Relaxed structures: Pb2TiSnO6

One point defect at a time was put into Pb2TiSnO6: O interstitial; Sn interstitial. The perfect cell has 30 atoms. Its lattice was held, and the atoms relaxed.

A neutral O interstitial in Pb2TiSnO6 (I4mm), 30-atom cell, spin-polarized, relaxed in PBEsol (Quantum ESPRESSO):
31
Lattice="0 5.6556 0 5.6556 0 0 -2.8278 -2.8278 -12.1228" pbc="T T T"
Pb 2.828 0 -12.063
O 0 0 -12.007
O 2.828 2.828 -11.9
Pb 0 2.828 -11.627
O -1.456 -1.445 -9.89
O 1.456 -1.445 -9.89
Sn 0 0 -9.93
O -1.456 1.445 -9.89
O 1.456 1.445 -9.89
Ti 2.828 2.828 -9.908
Pb 2.828 0 -8.027
O 2.828 2.828 -7.971
O 0 0 -7.868
Pb 0 2.828 -7.82
O -1.371 -1.383 -5.945
O 1.371 -1.383 -5.945
Ti 0 0 -5.934
O -1.371 1.383 -5.945
O 1.371 1.383 -5.945
Sn 2.828 2.828 -5.912
Pb 2.828 0 -4.217
O 0 0 -3.939
Pb 0 2.828 -3.787
O 2.828 2.828 -3.831
Sn 0 0 -1.859
O 2.828 0 -1.859
O 1.318 1.584 -1.857
O 4.337 1.584 -1.857
Ti 2.828 2.828 -1.86
O 1.318 4.071 -1.857
O 4.337 4.071 -1.857

A neutral Sn interstitial in Pb2TiSnO6 (I4mm), 30-atom cell, relaxed in PBEsol (Quantum ESPRESSO):
31
Lattice="0 5.6556 0 5.6556 0 0 -2.8278 -2.8278 -12.1228" pbc="T T T"
O 0 0 -11.989
Pb 2.828 0 -12.046
O 2.828 2.828 -11.88
Pb 0 2.828 -11.223
O -1.483 -1.415 -9.852
O 1.483 -1.415 -9.852
Sn 0 0 -9.915
O -1.483 1.415 -9.852
O 1.483 1.415 -9.852
Ti 2.828 2.828 -9.873
Pb 2.828 0 -8.102
O 2.828 2.828 -7.969
O 0 0 -7.871
Pb 0 2.828 -7.741
Ti 0 0 -5.967
O -1.344 1.414 -5.986
O 1.344 1.414 -5.986
O -1.344 4.242 -5.986
O 1.344 4.242 -5.986
Sn 2.828 2.828 -5.926
Pb 2.828 0 -4.619
O 0 0 -3.959
O 2.828 2.828 -3.851
Pb 0 2.828 -3.796
Sn 0 0 -1.858
Sn 2.828 0 -1.86
O 1.272 1.608 -1.857
O 4.383 1.608 -1.857
Ti 2.828 2.828 -1.861
O 1.272 4.048 -1.857
O 4.383 4.048 -1.857
